Crystal record: TaRu4Au (F-43m)

TaRu4Au was modelled from TaFe4Au (F-43m) by replacing Fe by Ru.

The geometry is from PBEsol (our DFT code, 420 eV cutoff) under symmetry constraints. Values from the hybrid HSE06 (our DFT code) and the machine-learned potential MACE-MPA-0 follow a separate relaxation.

Computing times, on virtual CPUs of a shared AMD EPYC server
Method | k-points | One run
PBEsol (our DFT code) | 9×9×9 | 20 s on 1 CPU
r2SCAN (our DFT code) | 9×9×9 | 23 s on 1 CPU
TM (VASP) | 9×9×9 | not given
HSE06 (our DFT code) | 7×7×7 | 47 s on 4 CPUs
RPA@PBEsol (VASP) | n/a | not given
MACE-MPA-0 | n/a | under 1 s on 1 CPU
PBEsol+DMFT (w2dynamics) | 14×14×14 | not given
One run is the wall time to compute the 6-atom cell from scratch, at fixed geometry with those k-points, plus any analysis of its bands, orbitals and charges, which differs between methods. The RPA's time for a cell covers about twenty starts of its program, on the primitive cell and several k-meshes, which count as one run. DMFT's k-points and times are for primitive cells, which can have fewer atoms, and one run covers its bands and all the iterations of its loop.

A machine-learned potential finds that this structure, once disturbed, distorts and gains at least 187 meV per atom. HSE06 tends to make a metal's bands too wide and its moments too large, so a GGA is often nearer to measurement. The density of states is a broadened average over interpolated bands, and can be 20% or more from the value at the Fermi level itself.

data_TaRu4Au
_symmetry_space_group_name_H-M 'F-43m'
_symmetry_Int_Tables_number 216
_cell_length_a 7.124
_cell_length_b 7.124
_cell_length_c 7.124
_cell_angle_alpha 90
_cell_angle_beta 90
_cell_angle_gamma 90
loop_
_atom_site_label
_atom_site_fract_x
_atom_site_fract_y
_atom_site_fract_z
Ru1 0.1246 0.1246 0.6246
Ta1 0 0 0
Au1 0.25 0.25 0.25

Property | Method and value
Formation energy (eV/atom) | PBEsol gives 0.234, HSE06 gives 0.228, MACE-MPA-0 gives 0.216
Volume per atom (Å³) | PBEsol gives 15.06, HSE06 gives 15.07, MACE-MPA-0 gives 15.47
Bulk modulus (GPa) | PBEsol gives 274
Density of states at E_F (states/eV per atom) | PBEsol gives 1.38, HSE06 gives 0.96
Shear modulus (GPa) | PBEsol gives 75
Debye temperature from elasticity (K) | PBEsol gives 311
Highest phonon at Γ (cm⁻¹) | PBEsol gives 353, HSE06 gives 319, MACE-MPA-0 gives 234

It has no band gap in PBEsol, and the states at the Fermi level are mainly Ru d. It has none in HSE06 either. Dynamical mean-field theory (PBEsol+DMFT in w2dynamics; U = 4.7 eV and J = 0.62 eV on Ru d) describes the paramagnet at 600 K. Such results depend on U and J. The paramagnet is a Fermi liquid. It has a mass enhancement of 1.3 and no large unscreened d moment.

At 0 K, PBEsol finds it unstable, with imaginary vibration at the zone centre (down to 55i cm⁻¹). In PBEsol it is unstable against its elements. The RPA's numerical error is about 5 meV per atom in a crystal with a clear gap and 15 in one without (40 in a magnetic metal), or at times three times that, so it doesn't resolve smaller differences. In RPA@PBEsol (VASP), at the PBEsol geometry and so with some strain energy, this crystal's formation energy from the elements is 0.243 eV/atom.